Crystal record: Ti2MoCo (P2/m)

Ti2MoCo was built from Ti2MoFe (P2/m; itself made from NbRe by substitution) by replacing Fe by Co.

Method
GPAW relaxed the cell in PBE, with GPAW's PBE PAW data sets, plane waves to 650 eV, Gaussian smearing of 0.1 eV. A copy was also relaxed with PBEsol (VASP).

Computing times, on virtual CPUs of a shared server
Method | k-points | One run
PBE (GPAW) | 15×10×8 | 1.8 min on 8 CPUs
PBEsol (VASP) | 15×10×8 | not given
One run is the wall time to compute the 4-atom cell from scratch, at fixed geometry with those k-points, plus any analysis of its bands, orbitals and charges, which differs between methods.

The density of states is a broadened average over interpolated bands, and can be 20% or more from the value at the Fermi level itself. The properties listed below are for a state with no moment on Co. The Fermi velocity is from interpolated bands, which at times puts it 10 to 20% too low.

Structure
The crystal is monoclinic (P2/m). Its primitive cell in POSCAR format:
Ti2MoCo
1.0
-0.3805 0 -2.7272
0 4.1412 0
5.1421 0 -0.0176
Ti Co Mo
2 1 1
Direct
0.7594 0 0.755
0.2406 0 0.245
0.5 0.5 0
0 0.5 0.5

Properties
Method | Formation energy (eV/atom) | Volume per atom (Å³) | Density of states at E_F (states/eV per atom) | Mean Fermi velocity (10⁵ m/s)
PBE | −0.084 | 14.53 | 1.01 | 2.9
PBEsol | −0.107 | 13.96 | 0.97 | 3.0

It has no band gap in PBE, and the states at the Fermi level are mainly Ti d and Co d. The force field EAM disagrees on the volume per atom, giving 15.76 Å³. The machine-learned potential SevenNet-0 has no result, as it relaxes the parent to another structure.